Relaxed structures: NaGaBr4

One point defect at a time was put into NaGaBr4: Na vacancy; Ga-on-Na antisite; Br vacancy (site 2 of 3). The perfect cell has 24 atoms. Its lattice was held, and the atoms relaxed.

NaGaBr4 (Pnma), relaxed in r2SCAN:
{"group": "Pnma", "cell": {"a": 13.88, "b": 7.509, "c": 7.557}, "sites": [["Br", "4c", 0.0363, 0.25, 0.3764], ["Br", "4c", 0.0517, 0.75, 0.0974], ["Br", "8d", 0.1992, 0.5024, 0.7403], ["Ga", "4c", 0.1002, 0.75, 0.8007], ["Na", "4c", 0.1547, 0.25, 0.0504]]}

NaGaBr4 (Pnma), relaxed in PBEsol:
{"group": "Pnma", "cell": {"a": 13.816, "b": 7.421, "c": 7.539}, "sites": [["Br", "4c", 0.0366, 0.25, 0.3785], ["Br", "4c", 0.0523, 0.75, 0.0966], ["Br", "8d", 0.1998, 0.0004, 0.7384], ["Ga", "4c", 0.1005, 0.75, 0.7989], ["Na", "4c", 0.1534, 0.25, 0.052]]}

NaGaBr4 (Pnma), relaxed in r2SCAN+D4:
{"group": "Pnma", "cell": {"a": 13.777, "b": 7.429, "c": 7.42}, "sites": [["Br", "4c", 0.0366, 0.75, 0.6182], ["Br", "4c", 0.0521, 0.25, 0.8987], ["Br", "8d", 0.2002, 0.0003, 0.2627], ["Ga", "4c", 0.1006, 0.25, 0.2011], ["Na", "4c", 0.1539, 0.75, 0.9496]]}

A neutral Na vacancy in NaGaBr4 (Pnma), 24-atom cell, spin-polarized, relaxed in r2SCAN:
23
Lattice="0 7.5089 0 0 0 7.5574 13.8796 0 0" pbc="T T T"
Br 0.681 5.632 0.723
Br 7.335 1.877 0.898
Ga 12.533 1.877 1.462
Br 4.104 0.002 1.903
Br 11.136 0.024 1.941
Br 11.136 3.731 1.941
Br 4.104 3.752 1.903
Ga 5.466 1.877 2.287
Br 0.491 1.877 2.878
Br 7.659 5.632 3.043
Na 9.073 1.877 3.333
Na 4.795 5.632 4.182
Br 6.24 1.877 4.505
Br 13.449 5.632 4.667
Ga 8.347 5.632 5.279
Br 2.818 3.78 5.633
Br 2.818 7.483 5.633
Br 9.718 3.769 5.726
Br 9.718 7.494 5.726
Ga 1.438 5.632 6.068
Br 6.464 5.632 6.642
Br 13.142 1.877 6.78
Na 11.761 5.632 7.14

A neutral Na vacancy in NaGaBr4 (Pnma), 24-atom cell, spin-polarized, relaxed in PBEsol:
23
Lattice="0 7.4215 0 0 0 7.5392 13.8164 0 0" pbc="T T T"
Br 0.661 5.566 0.711
Br 7.309 1.855 0.885
Ga 12.497 1.855 1.472
Br 4.074 3.726 1.891
Br 4.074 7.406 1.891
Br 11.093 0.004 1.953
Br 11.093 3.707 1.953
Ga 5.442 1.855 2.276
Br 0.516 1.855 2.879
Br 7.622 5.566 3.043
Na 9.024 1.855 3.308
Na 4.78 5.566 4.189
Br 6.209 1.855 4.495
Br 13.38 5.566 4.628
Ga 8.307 5.566 5.28
Br 2.812 3.719 5.615
Br 2.812 7.414 5.615
Br 9.678 0.006 5.723
Br 9.678 3.704 5.723
Ga 1.424 5.566 6.04
Br 6.427 5.566 6.647
Br 13.05 1.855 6.757
Na 11.716 5.566 7.1

A neutral Na vacancy in NaGaBr4 (Pnma), 24-atom cell, spin-polarized, relaxed in r2SCAN+D4:
23
Lattice="0 7.4295 0 0 0 7.4202 13.777 0 0" pbc="T T T"
Br 7.277 1.857 0.827
Br 0.683 5.572 0.757
Ga 12.467 1.857 1.458
Br 4.031 3.723 1.82
Br 4.031 7.422 1.82
Br 11.06 0.012 1.936
Br 11.06 3.703 1.936
Ga 5.404 1.857 2.205
Br 0.524 1.857 2.874
Br 7.602 5.572 2.957
Na 8.991 1.857 3.26
Na 4.762 5.572 4.09
Br 6.168 1.857 4.426
Br 13.355 5.572 4.559
Ga 8.28 5.572 5.197
Br 2.816 3.72 5.531
Br 2.816 7.424 5.531
Br 9.649 0.001 5.644
Br 9.649 3.713 5.644
Ga 1.437 5.572 5.968
Br 13.071 1.857 6.639
Br 6.396 5.572 6.555
Na 11.682 5.572 7.017

A neutral Ga-on-Na antisite in NaGaBr4 (Pnma), 24-atom cell, relaxed in r2SCAN:
24
Lattice="0 7.5089 0 0 0 7.5574 13.8796 0 0" pbc="T T T"
Ga 2.107 1.877 0.431
Br 0.78 5.632 0.675
Br 7.499 1.877 0.951
Ga 12.407 1.877 1.528
Br 4.256 3.758 1.817
Br 4.256 7.506 1.817
Br 11.061 0.004 1.981
Br 11.061 3.751 1.981
Ga 5.598 1.877 2.276
Br 0.389 1.877 2.921
Br 7.683 5.632 3.061
Na 9.081 1.877 3.449
Na 4.831 5.632 4.17
Br 6.24 1.877 4.529
Br 13.341 5.632 4.696
Ga 8.347 5.632 5.305
Br 2.763 3.781 5.468
Br 2.763 7.482 5.468
Br 9.718 3.773 5.766
Br 9.718 7.49 5.766
Ga 1.402 5.632 5.968
Br 6.452 5.632 6.64
Br 13.049 1.877 6.834
Na 11.753 5.632 7.191

A neutral Ga-on-Na antisite in NaGaBr4 (Pnma), 24-atom cell, relaxed in PBEsol:
24
Lattice="0 7.4215 0 0 0 7.5392 13.8164 0 0" pbc="T T T"
Ga 2.091 1.855 0.415
Br 0.78 5.566 0.685
Br 7.445 1.855 0.927
Ga 12.373 1.855 1.534
Br 4.192 3.729 1.796
Br 4.192 7.403 1.796
Br 11.019 3.724 1.987
Br 11.019 7.409 1.987
Ga 5.543 1.855 2.252
Br 0.429 1.855 2.91
Br 7.653 5.566 3.057
Na 9.017 1.855 3.414
Na 4.82 5.566 4.169
Br 6.188 1.855 4.503
Br 13.288 5.566 4.677
Ga 8.312 5.566 5.304
Br 2.762 0 5.474
Br 2.762 3.711 5.474
Br 9.683 0.003 5.762
Br 9.683 3.707 5.762
Ga 1.402 5.566 5.963
Br 6.416 5.566 6.638
Br 13.012 1.855 6.821
Na 11.719 5.566 7.163

A neutral Br vacancy (site 2 of 3) in NaGaBr4 (Pnma), 24-atom cell, spin-polarized, relaxed in r2SCAN:
23
Lattice="0 7.5089 0 0 0 7.5574 13.8796 0 0" pbc="T T T"
Na 2.239 1.877 0.394
Br 0.696 5.632 0.711
Br 7.502 1.877 1.265
Ga 12.554 1.877 1.463
Br 4.151 0.005 1.794
Br 4.151 3.75 1.794
Br 11.183 0.012 1.932
Br 11.183 3.742 1.932
Ga 5.49 1.877 2.555
Br 0.546 1.877 2.822
Br 7.625 5.632 3.008
Na 9.366 1.877 3.415
Na 4.67 5.632 4.025
Br 13.372 5.632 4.687
Ga 8.253 5.632 5.252
Br 2.748 3.768 5.57
Br 2.748 7.496 5.57
Br 9.613 3.769 5.755
Br 9.613 7.494 5.755
Ga 1.384 5.632 6.037
Br 6.325 5.632 6.535
Br 13.201 1.877 6.778
Na 11.726 5.632 7.132

A neutral Br vacancy (site 2 of 3) in NaGaBr4 (Pnma), 24-atom cell, spin-polarized, relaxed in PBEsol:
23
Lattice="0 7.4215 0 0 0 7.5392 13.8164 0 0" pbc="T T T"
Na 2.206 1.855 0.409
Br 0.695 5.566 0.701
Br 7.481 1.855 1.232
Ga 12.498 1.855 1.474
Br 4.119 3.732 1.772
Br 4.119 7.4 1.772
Br 11.128 3.721 1.936
Br 11.128 7.412 1.936
Ga 5.462 1.855 2.517
Br 0.548 1.855 2.841
Br 7.585 5.566 3.015
Na 9.301 1.855 3.398
Na 4.661 5.566 4.034
Br 13.312 5.566 4.652
Ga 8.214 5.566 5.26
Br 2.746 0.009 5.546
Br 2.746 3.702 5.546
Br 9.578 0.005 5.758
Br 9.578 3.706 5.758
Ga 1.381 5.566 6.008
Br 6.286 5.566 6.543
Br 13.146 1.855 6.771
Na 11.693 5.566 7.093
